Relaxed structures: Rb2TiBrI5

One point defect at a time was put into Rb2TiBrI5: Ti vacancy; I-on-Br antisite. The perfect cell has 36 atoms. Its lattice was held, and the atoms relaxed.

Rb2TiBrI5 (I4mm), relaxed in HSE06 (VASP):
{"group": "I4mm", "cell": {"a": 8.172, "c": 11.207}, "sites": [["Br", "2a", 0, 0, 0.9748], ["I", "2a", 0, 0, 0.5102], ["I", "8c", 0.2385, 0.2385, 0.7502], ["Rb", "4b", 0, 0.5, 0.4994], ["Ti", "2a", 0, 0, 0.7551]]}

Rb2TiBrI5 (I4mm), relaxed in PBEsol (GPAW):
{"group": "I4mm", "cell": {"a": 7.953, "c": 10.841}, "sites": [["Br", "2a", 0, 0, 0.9828], ["I", "2a", 0, 0, 0.5033], ["I", "8c", 0.2446, 0.2446, 0.7498], ["Rb", "4b", 0, 0.5, 0.4994], ["Ti", "2a", 0, 0, 0.7557]]}

Rb2TiBrI5 (I4mm), relaxed in r2SCAN (VASP):
{"group": "I4mm", "cell": {"a": 8.131, "c": 11.063}, "sites": [["Br", "2a", 0, 0, 0.9793], ["I", "2a", 0, 0, 0.5061], ["I", "8c", 0.2414, 0.2414, 0.7501], ["Rb", "4b", 0, 0.5, 0.4995], ["Ti", "2a", 0, 0, 0.755]]}

Rb2TiBrI5 (I4mm), relaxed in LDA (SIESTA):
{"group": "I4mm", "cell": {"a": 7.699, "c": 10.429}, "sites": [["Br", "2a", 0, 0, 0.9916], ["I", "2a", 0, 0, 0.4979], ["I", "8c", 0.2498, 0.2498, 0.7488], ["Rb", "4b", 0, 0.5, 0.4985], ["Ti", "2a", 0, 0, 0.758]]}

A neutral Ti vacancy in Rb2TiBrI5 (I4mm), 36-atom cell, relaxed in HSE06 (VASP) (doubtful: the cell's symmetry or starting geometry may have kept it from a lower structure):
{"group": "I4mm", "cell": {"a": 11.557, "c": 22.415}, "sites": [["Br", "2a", 0, 0, 0.5042], ["Br", "2a", 0, 0, 0.99], ["Br", "4b", 0, 0.5, 0.2382], ["I", "2a", 0, 0, 0.3448], ["I", "2a", 0, 0, 0.7566], ["I", "4b", 0, 0.5, 0.0052], ["I", "8d", 0, 0.2381, 0.8769], ["I", "8d", 0, 0.2498, 0.3495], ["I", "8d", 0, 0.2618, 0.6248], ["I", "8d", 0, 0.2619, 0.1279], ["Rb", "8c", 0.2191, 0.2191, 0.4969], ["Rb", "8c", 0.2325, 0.2325, 0.7436], ["Ti", "2a", 0, 0, 0.8832], ["Ti", "4b", 0, 0.5, 0.129]]}

A neutral Ti vacancy in Rb2TiBrI5 (I4mm), 36-atom cell, relaxed in PBEsol (GPAW) (doubtful: the cell's symmetry or starting geometry may have kept it from a lower structure):
{"group": "I4mm", "cell": {"a": 11.247, "c": 21.683}, "sites": [["Br", "2a", 0, 0, 0.5057], ["Br", "2a", 0, 0, 0.9952], ["Br", "4b", 0, 0.5, 0.2419], ["I", "2a", 0, 0, 0.3447], ["I", "2a", 0, 0, 0.7537], ["I", "4b", 0, 0.5, 0.0008], ["I", "8d", 0, 0.2438, 0.8771], ["I", "8d", 0, 0.2552, 0.128], ["I", "8d", 0, 0.2565, 0.6235], ["I", "8d", 0, 0.2579, 0.3515], ["Rb", "8c", 0.2229, 0.2229, 0.4952], ["Rb", "8c", 0.2345, 0.2345, 0.7433], ["Ti", "2a", 0, 0, 0.8846], ["Ti", "4b", 0, 0.5, 0.129]]}

A neutral Ti vacancy in Rb2TiBrI5 (I4mm), 36-atom cell, relaxed in r2SCAN (VASP) (doubtful: the cell's symmetry or starting geometry may have kept it from a lower structure):
{"group": "I4mm", "cell": {"a": 11.498, "c": 22.125}, "sites": [["Br", "2a", 0, 0, 0.5052], ["Br", "2a", 0, 0, 0.9923], ["Br", "4b", 0, 0.5, 0.24], ["I", "2a", 0, 0, 0.3446], ["I", "2a", 0, 0, 0.7544], ["I", "4b", 0, 0.5, 0.0024], ["I", "8d", 0, 0.2408, 0.8768], ["I", "8d", 0, 0.2533, 0.3512], ["I", "8d", 0, 0.2584, 0.128], ["I", "8d", 0, 0.2595, 0.6243], ["Rb", "8c", 0.2218, 0.2218, 0.4961], ["Rb", "8c", 0.2339, 0.2339, 0.7437], ["Ti", "2a", 0, 0, 0.8832], ["Ti", "4b", 0, 0.5, 0.1286]]}

A neutral Ti vacancy in Rb2TiBrI5 (I4mm), 36-atom cell, relaxed in LDA (SIESTA) (doubtful: the cell's symmetry or starting geometry may have kept it from a lower structure):
{"group": "I4mm", "cell": {"a": 10.889, "c": 20.857}, "sites": [["Br", "2a", 0, 0, 0.5051], ["Br", "2a", 0, 0, 0.9988], ["Br", "4b", 0, 0.5, 0.2446], ["I", "2a", 0, 0, 0.3423], ["I", "2a", 0, 0, 0.7498], ["I", "4b", 0, 0.5, 0.4967], ["I", "8d", 0, 0.2484, 0.8758], ["I", "8d", 0, 0.2485, 0.1276], ["I", "8d", 0, 0.2519, 0.6219], ["I", "8d", 0, 0.2657, 0.3564], ["Rb", "8c", 0.2283, 0.2283, 0.4946], ["Rb", "8c", 0.2374, 0.2374, 0.7437], ["Ti", "2a", 0, 0, 0.8849], ["Ti", "4b", 0, 0.5, 0.1292]]}

A neutral I-on-Br antisite in Rb2TiBrI5 (I4mm), 36-atom cell, relaxed in HSE06 (VASP):
{"group": "I4mm", "cell": {"a": 11.557, "c": 22.415}, "sites": [["Br", "2a", 0, 0, 0.9886], ["Br", "4b", 0, 0.5, 0.2383], ["I", "2a", 0, 0, 0.2505], ["I", "2a", 0, 0, 0.4932], ["I", "2a", 0, 0, 0.7562], ["I", "4b", 0, 0.5, 0.0057], ["I", "8d", 0, 0.2384, 0.8762], ["I", "8d", 0, 0.2384, 0.3714], ["I", "8d", 0, 0.2617, 0.1254], ["I", "8d", 0, 0.2619, 0.6267], ["Rb", "8c", 0.248, 0.248, 0.7496], ["Rb", "8c", 0.2493, 0.2493, 0.4999], ["Ti", "2a", 0, 0, 0.371], ["Ti", "2a", 0, 0, 0.8789], ["Ti", "4b", 0, 0.5, 0.1285]]}

A neutral I-on-Br antisite in Rb2TiBrI5 (I4mm), 36-atom cell, relaxed in PBEsol (GPAW):
{"group": "I4mm", "cell": {"a": 11.247, "c": 21.683}, "sites": [["Br", "2a", 0, 0, 0.9923], ["Br", "4b", 0, 0.5, 0.2425], ["I", "2a", 0, 0, 0.2472], ["I", "2a", 0, 0, 0.4968], ["I", "2a", 0, 0, 0.7524], ["I", "4b", 0, 0.5, 0.0023], ["I", "8d", 0, 0.2445, 0.8756], ["I", "8d", 0, 0.2449, 0.3715], ["I", "8d", 0, 0.2556, 0.1251], ["I", "8d", 0, 0.2561, 0.6267], ["Rb", "8c", 0.2483, 0.2483, 0.7498], ["Rb", "8c", 0.2498, 0.2498, 0.4995], ["Ti", "2a", 0, 0, 0.3711], ["Ti", "2a", 0, 0, 0.8789], ["Ti", "4b", 0, 0.5, 0.1291]]}

A neutral I-on-Br antisite in Rb2TiBrI5 (I4mm), 36-atom cell, relaxed in r2SCAN (VASP):
{"group": "I4mm", "cell": {"a": 11.498, "c": 22.125}, "sites": [["Br", "2a", 0, 0, 0.9907], ["Br", "4b", 0, 0.5, 0.2407], ["I", "2a", 0, 0, 0.2485], ["I", "2a", 0, 0, 0.4953], ["I", "2a", 0, 0, 0.754], ["I", "4b", 0, 0.5, 0.0037], ["I", "8d", 0, 0.2413, 0.876], ["I", "8d", 0, 0.2415, 0.3713], ["I", "8d", 0, 0.2589, 0.1253], ["I", "8d", 0, 0.2593, 0.6269], ["Rb", "8c", 0.2482, 0.2482, 0.7497], ["Rb", "8c", 0.2497, 0.2497, 0.4997], ["Ti", "2a", 0, 0, 0.371], ["Ti", "2a", 0, 0, 0.8787], ["Ti", "4b", 0, 0.5, 0.1287]]}

A neutral I-on-Br antisite in Rb2TiBrI5 (I4mm), 36-atom cell, relaxed in LDA (SIESTA):
{"group": "I4mm", "cell": {"a": 10.889, "c": 20.857}, "sites": [["Br", "2a", 0, 0, 0.997], ["Br", "4b", 0, 0.5, 0.2469], ["I", "2a", 0, 0, 0.244], ["I", "2a", 0, 0, 0.4996], ["I", "2a", 0, 0, 0.7501], ["I", "4b", 0, 0.5, 0.4996], ["I", "8d", 0, 0.2496, 0.8754], ["I", "8d", 0, 0.2505, 0.1243], ["I", "8d", 0, 0.2505, 0.3707], ["I", "8d", 0, 0.2513, 0.627], ["Rb", "8c", 0.2485, 0.2485, 0.7496], ["Rb", "8c", 0.2496, 0.2496, 0.4991], ["Ti", "2a", 0, 0, 0.3707], ["Ti", "2a", 0, 0, 0.8804], ["Ti", "4b", 0, 0.5, 0.1303]]}
